Relaxed structures: LaTh3Zn2

One point defect at a time was put into LaTh3Zn2: Zn vacancy; La vacancy. The perfect cell has 24 atoms. Its lattice was held, and the atoms relaxed.

LaTh3Zn2 (Fmm2), relaxed in r2SCAN+D3(BJ):
{"group": "Fmm2", "cell": {"a": 5.396, "b": 10.877, "c": 10.912}, "sites": [["La", "4a", 0, 0, 0.1551], ["Th", "4a", 0, 0, 0.8446], ["Th", "8c", 0, 0.1585, 0.4989], ["Zn", "8b", 0.25, 0.25, 0.2513]]}

A neutral Zn vacancy in LaTh3Zn2 (Fmm2), 24-atom cell, relaxed in r2SCAN:
23
Lattice="-0.0223 -7.7489 -5.4381 -0.0223 -7.7489 5.4381 -7.7489 -0.0223 -5.4381" pbc="T T T"
Zn -7.752 -7.768 -9.637
Th -2.719 -8.996 -5.452
La -6.593 -10.351 -5.441
Th -5.162 -6.527 -5.401
La -6.55 -2.727 -5.449
Zn -3.916 -11.623 -4.094
Zn -3.874 -3.893 -4.063
Zn -7.768 -7.752 -3.958
Th -6.549 -12.911 -2.757
Th -1.309 -10.386 -2.763
Th -5.105 -1.217 -2.763
La -2.749 -14.299 -2.708
Th -5.063 -8.97 -2.712
La -2.602 -6.57 -2.716
Th -6.545 -5.091 -2.703
Th -1.248 -2.696 -2.705
Zn -3.903 -11.63 -1.36
Zn -7.757 -7.757 -1.36
Zn -3.883 -3.883 -1.36
Th -1.243 -12.789 -0.007
Th -2.66 -9.035 0.044
Th -5.091 -6.545 -0.016
Th -1.217 -5.105 0.044

A neutral Zn vacancy in LaTh3Zn2 (Fmm2), 24-atom cell, relaxed in PBEsol:
23
Lattice="-0.0037 -7.5753 -5.4179 -0.0037 -7.5753 5.4179 -7.5753 -0.0037 -5.4179" pbc="T T T"
Zn -7.562 -7.577 -9.604
Th -6.38 -5.053 -8.151
La -6.416 -10.096 -5.423
Th -2.631 -8.788 -5.43
Th -5.053 -6.38 -5.394
La -6.4 -2.655 -5.434
Zn -3.802 -11.353 -4.067
Zn -3.777 -3.799 -4.06
Zn -7.577 -7.562 -3.94
La -2.658 -13.976 -2.693
Th -1.239 -10.122 -2.744
Th -4.931 -8.755 -2.696
La -2.52 -6.413 -2.704
Th -6.378 -4.96 -2.697
Th -1.213 -2.627 -2.697
Th -5.008 -1.188 -2.75
Zn -3.789 -11.361 -1.354
Zn -7.566 -7.566 -1.354
Zn -3.785 -3.785 -1.354
Th -1.184 -12.503 -0.013
Th -2.55 -8.81 0.035
Th -4.96 -6.378 -0.012
Th -1.188 -5.008 0.041

A neutral Zn vacancy in LaTh3Zn2 (Fmm2), 24-atom cell, relaxed in r2SCAN+D3(BJ):
23
Lattice="-0.0123 -7.7036 -5.3964 -0.0123 -7.7036 5.3964 -7.7036 -0.0123 -5.3964" pbc="T T T"
Zn -7.698 -7.714 -9.556
La -6.541 -10.281 -5.401
Th -2.692 -8.936 -5.411
Th -5.128 -6.487 -5.365
La -6.509 -2.702 -5.409
Zn -3.879 -11.55 -4.06
Zn -3.846 -3.866 -4.034
Zn -7.714 -7.698 -3.935
La -2.715 -14.212 -2.686
Th -6.5 -12.832 -2.73
Th -1.28 -10.317 -2.737
Th -5.024 -8.912 -2.69
La -2.578 -6.528 -2.694
Th -6.5 -5.05 -2.683
Th -1.232 -2.679 -2.683
Th -5.079 -1.206 -2.74
Zn -3.866 -11.558 -1.349
Zn -7.703 -7.703 -1.349
Zn -3.855 -3.855 -1.349
Th -1.22 -12.715 -0.008
Th -2.626 -8.971 0.039
Th -5.05 -6.5 -0.016
Th -1.206 -5.079 0.042

A neutral La vacancy in LaTh3Zn2 (Fmm2), 24-atom cell, relaxed in r2SCAN:
{"group": "Imm2", "cell": {"a": 10.876, "b": 10.927, "c": 10.99}, "sites": [["La", "2a", 0, 0, 0.0929], ["La", "4c", 0.247, 0.5, 0.0972], ["Th", "2a", 0, 0, 0.4005], ["Th", "2b", 0, 0.5, 0.8819], ["Th", "4c", 0.2299, 0.5, 0.4163], ["Th", "4d", 0, 0.1529, 0.7584], ["Th", "4d", 0, 0.3368, 0.2468], ["Th", "8e", 0.2473, 0.3411, 0.7499], ["Zn", "8e", 0.1191, 0.2459, 0.5006], ["Zn", "8e", 0.1289, 0.2498, 0.9976]]}

A neutral La vacancy in LaTh3Zn2 (Fmm2), 24-atom cell, relaxed in PBEsol:
{"group": "Imm2", "cell": {"a": 10.708, "b": 10.836, "c": 10.718}, "sites": [["La", "2a", 0, 0, 0.1568], ["La", "4d", 0, 0.2523, 0.6527], ["Th", "2a", 0, 0, 0.8446], ["Th", "2b", 0, 0.5, 0.8765], ["Th", "4c", 0.1544, 0, 0.4928], ["Th", "4c", 0.1618, 0.5, 0.5035], ["Th", "4d", 0, 0.2682, 0.3339], ["Th", "8e", 0.1594, 0.2494, 0.9996], ["Zn", "8e", 0.2481, 0.1193, 0.7479], ["Zn", "8e", 0.2489, 0.3727, 0.7528]]}

A neutral La vacancy in LaTh3Zn2 (Fmm2), 24-atom cell, relaxed in r2SCAN+D3(BJ):
{"group": "Imm2", "cell": {"a": 10.793, "b": 10.877, "c": 10.912}, "sites": [["La", "2a", 0, 0, 0.0925], ["La", "4c", 0.2467, 0.5, 0.0974], ["Th", "2a", 0, 0, 0.4006], ["Th", "2b", 0, 0.5, 0.8826], ["Th", "4c", 0.2274, 0.5, 0.4174], ["Th", "4d", 0, 0.1523, 0.7586], ["Th", "4d", 0, 0.3367, 0.246], ["Th", "8e", 0.2466, 0.3417, 0.7494], ["Zn", "8e", 0.1189, 0.2456, 0.5007], ["Zn", "8e", 0.1294, 0.2495, 0.9976]]}
